Crystal record: Sr2HfAlO6 (Fm-3m)

Sr2HfAlO6 was derived from Sr2TiAlO6 (Fm-3m) by replacing Ti by Hf.

How was it computed?
Structure relaxed by r2SCAN in our DFT code. Also run on that structure: the hybrid HSE06 (our DFT code). Relaxed separately: PBEsol (our DFT code).

Computing times, on virtual CPUs of a shared AMD EPYC server
Method | k-points | One run
r2SCAN (our DFT code) | 7×7×7 | 24 s on 1 CPU
PBEsol (our DFT code) | 7×7×7 | 20 s on 1 CPU
OFR2 (VASP) | 7×7×7 | not given
SCAN (VASP) | 7×7×7 | not given
HSE06 (our DFT code) | 7×7×7 | 62 s on 6 CPUs
HISS (our DFT code) | 7×7×7 | 43 s on 6 CPUs
One run is the wall time to compute the 10-atom cell from scratch, at fixed geometry with those k-points, plus any analysis of its bands, orbitals and charges, which differs between methods.

The resistivity is only the part that phonons cause in a perfect, ordered crystal, by the Boltzmann equation with harmonic phonons and no thermal expansion. In tests, half of 74 compounds measured 1.1 to 2 times r2SCAN's value, or 1.2 to 2.1 times PBEsol's, in part from their defects. A quarter measured more, carbides often several times as much, and a few about a third less than was computed. Oxides are less sure: in IrO₂, both functionals give only about a quarter of a clean crystal's value. Spin-orbit coupling is left out, and can matter with Hf: in tests with Ta, W, Re, Ir and Pt, leaving it out put the resistivity 4 to 36% low. HSE06 tends to make a metal's bands too wide and its moments too large, so a GGA is often nearer to measurement. The density of states is a broadened average over interpolated bands, and can be 20% or more from the value at the Fermi level itself.

What does the calculation predict?
Property | r2SCAN | HSE06 | PBEsol
Formation energy (eV/atom) | −3.236 | n/a | −3.047
Volume per atom (Å³) | 12.35 | n/a | 12.25
Resistivity from phonons at 300 K (mean over directions), in μΩ cm | 32.9 | n/a | 33.8
Bulk modulus (GPa) | n/a | n/a | 165
Density of states at E_F (states/eV per atom) | 0.48 | 0.38 | 0.49

It has no band gap in r2SCAN, and the states at the Fermi level are mainly O p. It has none in HSE06 or HISS either.

What is known of its stability?
At 0 K, r2SCAN finds no imaginary vibration in a supercell of 80 atoms.

Where are the atoms?
Cubic, Fm-3m (No. 225), with a = 7.905 Å
O 24e (0, 0, 0.240)
Al 4a (0, 0, 0)
Hf 4b (0, 0, 1/2)
Sr 8c (1/4, 1/4, 1/4)